Relaxed structures: Cs3RbOBr2

In Cs3RbOBr2, every Br atom was replaced by Cl or I. Each began in the structure of Cs3RbOBr2, and the atoms and the lattice relaxed within its symmetry.

Cs3RbOBr2 (Immm), relaxed in LDA (Quantum ESPRESSO):
{"group": "Immm", "cell": {"a": 5.361, "b": 5.512, "c": 17.383}, "sites": [["Br", "4i", 0, 0, 0.3639], ["Cs", "2d", 0, 0.5, 0], ["Cs", "4i", 0, 0, 0.1549], ["O", "2a", 0, 0, 0], ["Rb", "2b", 0, 0.5, 0.5]]}

Cs3RbOBr2 (Immm), relaxed in AM05 (SIESTA):
{"group": "Immm", "cell": {"a": 5.487, "b": 5.646, "c": 17.888}, "sites": [["Br", "4i", 0, 0, 0.3623], ["Cs", "2d", 0, 0.5, 0], ["Cs", "4i", 0, 0, 0.1541], ["O", "2a", 0, 0, 0], ["Rb", "2b", 0, 0.5, 0.5]]}

Cs3RbOCl2 (Immm), unstable to distortion according to a learned potential, relaxed in PBEsol (VASP):
{"group": "Immm", "cell": {"a": 5.425, "b": 5.639, "c": 17.241}, "sites": [["Cl", "4i", 0, 0, 0.3654], ["Cs", "2d", 0, 0.5, 0], ["Cs", "4i", 0, 0, 0.1588], ["O", "2a", 0, 0, 0], ["Rb", "2b", 0, 0.5, 0.5]]}

Cs3RbOCl2 (Immm), unstable to distortion according to a learned potential, relaxed in r2SCAN (VASP):
{"group": "Immm", "cell": {"a": 5.468, "b": 5.689, "c": 17.523}, "sites": [["Cl", "4i", 0, 0, 0.3647], ["Cs", "2d", 0, 0.5, 0], ["Cs", "4i", 0, 0, 0.1585], ["O", "2a", 0, 0, 0], ["Rb", "2b", 0, 0.5, 0.5]]}

Cs3RbOCl2 (Immm), unstable to distortion according to a learned potential, relaxed in LDA (Quantum ESPRESSO):
{"group": "Immm", "cell": {"a": 5.294, "b": 5.462, "c": 16.756}, "sites": [["Cl", "4i", 0, 0, 0.3664], ["Cs", "2d", 0, 0.5, 0], ["Cs", "4i", 0, 0, 0.1596], ["O", "2a", 0, 0, 0], ["Rb", "2b", 0, 0.5, 0.5]]}

Cs3RbOCl2 (Immm), unstable to distortion according to a learned potential, relaxed in AM05 (SIESTA):
{"group": "Immm", "cell": {"a": 5.401, "b": 5.58, "c": 17.256}, "sites": [["Cl", "4i", 0, 0, 0.3633], ["Cs", "2d", 0, 0.5, 0], ["Cs", "4i", 0, 0, 0.1588], ["O", "2a", 0, 0, 0], ["Rb", "2b", 0, 0.5, 0.5]]}

Cs3RbOI2 (Immm), relaxed in PBEsol (VASP):
{"group": "Immm", "cell": {"a": 5.631, "b": 5.794, "c": 18.778}, "sites": [["Cs", "2d", 0, 0.5, 0], ["Cs", "4i", 0, 0, 0.1473], ["I", "4i", 0, 0, 0.3607], ["O", "2a", 0, 0, 0], ["Rb", "2b", 0, 0.5, 0.5]]}

Cs3RbOI2 (Immm), relaxed in r2SCAN (VASP):
{"group": "Immm", "cell": {"a": 5.7, "b": 5.872, "c": 19.115}, "sites": [["Cs", "2d", 0, 0.5, 0], ["Cs", "4i", 0, 0, 0.1468], ["I", "4i", 0, 0, 0.3598], ["O", "2a", 0, 0, 0], ["Rb", "2b", 0, 0.5, 0.5]]}

Cs3RbOI2 (Immm), relaxed in LDA (Quantum ESPRESSO):
{"group": "Immm", "cell": {"a": 5.497, "b": 5.62, "c": 18.268}, "sites": [["Cs", "2d", 0, 0.5, 0], ["Cs", "4i", 0, 0, 0.1481], ["I", "4i", 0, 0, 0.3602], ["O", "2a", 0, 0, 0], ["Rb", "2b", 0, 0.5, 0.5]]}

Cs3RbOI2 (Immm), relaxed in AM05 (SIESTA):
{"group": "Immm", "cell": {"a": 5.654, "b": 5.779, "c": 18.758}, "sites": [["Cs", "2d", 0, 0.5, 0], ["Cs", "4i", 0, 0, 0.1475], ["I", "4i", 0, 0, 0.3606], ["O", "2a", 0, 0, 0], ["Rb", "2b", 0, 0.5, 0.5]]}

Cs3RbOI2 (Immm), held on the lattice of Cs3RbOBr2, relaxed in HSE06 (VASP):
{"group": "Immm", "cell": {"a": 5.583, "b": 5.786, "c": 18.23}, "sites": [["Cs", "2d", 0, 0.5, 0], ["Cs", "4i", 0, 0, 0.1504], ["I", "4i", 0, 0, 0.3585], ["O", "2a", 0, 0, 0], ["Rb", "2b", 0, 0.5, 0.5]]}

Cs3RbOI2 (Immm), held on the lattice of Cs3RbOBr2, relaxed in PBEsol (VASP):
{"group": "Immm", "cell": {"a": 5.495, "b": 5.688, "c": 17.876}, "sites": [["Cs", "2d", 0, 0.5, 0], ["Cs", "4i", 0, 0, 0.1517], ["I", "4i", 0, 0, 0.3597], ["O", "2a", 0, 0, 0], ["Rb", "2b", 0, 0.5, 0.5]]}

Cs3RbOI2 (Immm), held on the lattice of Cs3RbOBr2, relaxed in r2SCAN (VASP):
{"group": "Immm", "cell": {"a": 5.547, "b": 5.749, "c": 18.179}, "sites": [["Cs", "2d", 0, 0.5, 0], ["Cs", "4i", 0, 0, 0.1513], ["I", "4i", 0, 0, 0.3586], ["O", "2a", 0, 0, 0], ["Rb", "2b", 0, 0.5, 0.5]]}

Cs3RbOI2 (Immm), held on the lattice of Cs3RbOBr2, relaxed in LDA (Quantum ESPRESSO):
{"group": "Immm", "cell": {"a": 5.361, "b": 5.512, "c": 17.382}, "sites": [["Cs", "2d", 0, 0.5, 0], ["Cs", "4i", 0, 0, 0.1521], ["I", "4i", 0, 0, 0.3597], ["O", "2a", 0, 0, 0], ["Rb", "2b", 0, 0.5, 0.5]]}

Cs3RbOI2 (Immm), held on the lattice of Cs3RbOBr2, relaxed in AM05 (SIESTA):
{"group": "Immm", "cell": {"a": 5.487, "b": 5.646, "c": 17.885}, "sites": [["Cs", "2d", 0, 0.5, 0], ["Cs", "4i", 0, 0, 0.1515], ["I", "4i", 0, 0, 0.3594], ["O", "2a", 0, 0, 0], ["Rb", "2b", 0, 0.5, 0.5]]}
